Relaxed structures: ZnInGaTe4

In ZnInGaTe4, one Zn atom in 5 was replaced by Li or Ag. All runs used one cell of 35 atoms, in which the atoms and the lattice relaxed.

ZnInGaTe4 (I-4), relaxed in LAK (VASP):
{"group": "I-4", "cell": {"a": 6.187, "c": 12.613}, "sites": [["Ga", "2b", 0, 0, 0.5], ["In", "2d", 0, 0.5, 0.75], ["Te", "8g", 0.2242, 0.2708, 0.3742], ["Zn", "2a", 0, 0, 0]]}

ZnInGaTe4 (I-4), relaxed in LDA (SIESTA):
{"group": "I-4", "cell": {"a": 5.952, "c": 12.05}, "sites": [["Ga", "2b", 0, 0, 0.5], ["In", "2d", 0, 0.5, 0.75], ["Te", "8g", 0.2135, 0.2837, 0.3692], ["Zn", "2a", 0, 0, 0]]}

Li substituting for Zn in ZnInGaTe4 (I-4), 1 in 5, relaxed in PBEsol (GPAW):
{"group": "I-4", "cell": {"a": 13.368, "c": 12.057}, "sites": [["Ga", "2b", 0, 0, 0.5], ["Ga", "8g", 0.0992, 0.3008, 0.9979], ["In", "2c", 0, 0.5, 0.25], ["In", "8g", 0.0982, 0.7982, 0.7515], ["Li", "2a", 0, 0, 0], ["Te", "8g", 0.0314, 0.1554, 0.3692], ["Te", "8g", 0.0406, 0.6303, 0.6281], ["Te", "8g", 0.057, 0.6703, 0.1299], ["Te", "8g", 0.0729, 0.1486, 0.8668], ["Te", "8g", 0.2286, 0.7546, 0.3697], ["Zn", "8g", 0.1022, 0.2979, 0.4996]]}

Li substituting for Zn in ZnInGaTe4 (I-4), 1 in 5, relaxed in LDA (SIESTA):
{"group": "I-4", "cell": {"a": 13.32, "c": 11.969}, "sites": [["Ga", "2b", 0, 0, 0.5], ["Ga", "8g", 0.0995, 0.3002, 0.998], ["In", "2c", 0, 0.5, 0.25], ["In", "8g", 0.0983, 0.7986, 0.7517], ["Li", "2a", 0, 0, 0], ["Te", "8g", 0.0294, 0.1556, 0.3681], ["Te", "8g", 0.0412, 0.6286, 0.6297], ["Te", "8g", 0.0568, 0.672, 0.1308], ["Te", "8g", 0.0733, 0.1468, 0.8674], ["Te", "8g", 0.2269, 0.755, 0.3683], ["Zn", "8g", 0.1019, 0.2981, 0.4997]]}

Ag substituting for Zn in ZnInGaTe4 (I-4), 1 in 5, relaxed in PBEsol (GPAW):
{"group": "I-4", "cell": {"a": 13.366, "c": 12.066}, "sites": [["Ag", "2a", 0, 0, 0], ["Ga", "2b", 0, 0, 0.5], ["Ga", "8g", 0.0995, 0.3012, 0.9983], ["In", "2c", 0, 0.5, 0.25], ["In", "8g", 0.0976, 0.7987, 0.7516], ["Te", "8g", 0.0311, 0.1552, 0.369], ["Te", "8g", 0.0406, 0.6305, 0.6282], ["Te", "8g", 0.0568, 0.6703, 0.1298], ["Te", "8g", 0.0742, 0.1481, 0.867], ["Te", "8g", 0.2295, 0.7549, 0.3697], ["Zn", "8g", 0.1018, 0.298, 0.4991]]}

Ag substituting for Zn in ZnInGaTe4 (I-4), 1 in 5, relaxed in LAK (VASP):
{"group": "I-4", "cell": {"a": 13.887, "c": 12.563}, "sites": [["Ag", "2a", 0, 0, 0], ["Ga", "2b", 0, 0, 0.5], ["Ga", "8g", 0.0997, 0.3026, 0.9985], ["In", "2c", 0, 0.5, 0.25], ["In", "8g", 0.0976, 0.7978, 0.7514], ["Te", "8g", 0.0373, 0.1519, 0.3729], ["Te", "8g", 0.043, 0.6358, 0.624], ["Te", "8g", 0.0533, 0.6648, 0.1264], ["Te", "8g", 0.0693, 0.1539, 0.8699], ["Te", "8g", 0.2352, 0.7521, 0.3741], ["Zn", "8g", 0.1019, 0.2985, 0.4986]]}

Ag substituting for Zn in ZnInGaTe4 (I-4), 1 in 5, relaxed in LDA (SIESTA):
{"group": "I-4", "cell": {"a": 13.327, "c": 11.982}, "sites": [["Ag", "2a", 0, 0, 0], ["Ga", "2b", 0, 0, 0.5], ["Ga", "8g", 0.0996, 0.3011, 0.998], ["In", "2c", 0, 0.5, 0.25], ["In", "8g", 0.0978, 0.7989, 0.7517], ["Te", "8g", 0.0293, 0.1553, 0.3679], ["Te", "8g", 0.0406, 0.6289, 0.6297], ["Te", "8g", 0.0567, 0.6719, 0.1307], ["Te", "8g", 0.0756, 0.1476, 0.8659], ["Te", "8g", 0.2278, 0.7549, 0.3686], ["Zn", "8g", 0.1017, 0.2981, 0.4992]]}
